NiCO3 (R-3c)

The starting structure is Materials Project mp-19147.

VASP relaxed the atoms and the lattice in PBE+U, with PBE PAW potentials (C, O, Ni_pv), a 520 eV cutoff, Gaussian smearing of 0.05 eV, U = 6.2 eV on Ni d and 6×6×6 k-points along the computed cell's own vectors. r2SCAN was run once at that geometry, with no U, from the same starting spins. The spins are collinear and spin–orbit coupling is left out, so no moment has an orbital part. An atom's moment is the part within a sphere round it, so the atoms' moments needn't add up to the cell's. In a test, such moments on V to Ni lay typically 0.2 to 0.4 μB from measured ordered moments. In a test, a search of spin orders like the one below ended with antiparallel spins for three in four known antiferromagnets, and with parallel ones for seven in eight ferromagnets.

Computing times, on virtual CPUs of a shared server
Method | k-points | Work | Runs | Total CPU time
PBE+U (VASP) | 6×6×6 | 1 cell of 10 atoms, relaxed | 6 | 57 min
r2SCAN (VASP) | 6×6×6 | 1 cell of 10 atoms, fixed geometry | 1 | 10 min
A total includes any relaxation, mostly from another method's geometry, and further runs for band edges, spin states, other properties or references, whose cells and meshes can differ.

The PBE+U formation energy is against the pure elements, each relaxed by the same method but with no U on Ni. It includes the fitted corrections of Wang et al. (2021) that the Materials Project uses: −0.687 eV for each O and −2.541 eV for each Ni. In a test on known compounds, such values lay typically 0.05 eV per atom from measured enthalpies, and over 0.18 in one case of ten. It doesn't show whether the crystal is stable against other compounds.

The crystal is trigonal (R-3c). Its 10-atom cell in POSCAR format:
NiCO3
1.0
2.3269 1.3434 4.9654
-2.3269 1.3434 4.9654
0 -2.6869 4.9654
C O Ni
2 6 2
Direct
0.25 0.25 0.25
0.75 0.75 0.75
0.9714 0.5286 0.25
0.25 0.9714 0.5286
0.4714 0.75 0.0286
0.0286 0.4714 0.75
0.75 0.0286 0.4714
0.5286 0.25 0.9714
0 0 0
0.5 0.5 0.5

Spin moments in μB, in the same order of atoms:
PBE+U: 0.00 0.00 0.00 0.00 0.00 0.00 0.00 0.00 1.80 −1.80
r2SCAN: 0.00 0.00 0.00 0.00 0.00 0.00 0.00 0.00 1.70 −1.70

Property | Method and value
Net spin moment of the 10-atom cell | PBE+U gives 0.00 μB, r2SCAN gives 0.00 μB
Formation energy | PBE+U gives −1.667 eV/atom
Volume | PBE+U gives 9.31 Å³ per atom

In PBE+U the state given has antiparallel spins that cancel, and a gap at the computed k-points. Its spins started with sizes of 3 μB on Ni. The crystal was first relaxed from a start with parallel spins, and two other patterns of signs were then tried at that geometry. The lower lay 4 meV per atom of Ni below the first state, so it was relaxed in its turn and is the one given. The first had parallel spins, with a net moment of 4.00 μB for this cell. So small a difference leaves the true order open. The relaxation kept the symmetry of the atoms and their starting spins. Any distortions of under 0.02 Å were then averaged out.

The measured lattice constant a is 4.602 Å (Zhang et al., 1999; the middle of 3 reports), while PBE+U gives 4.654 Å. The measured lattice constant c is 14.729 Å (Zhang et al., 1999; the middle of 3 reports), while PBE+U gives 14.896 Å. The measured formation enthalpy is −1.479 eV/atom at 298 K (quoted by Gamsjäger et al., 2005; it is an enthalpy at finite temperature), while PBE+U gives −1.667 eV/atom.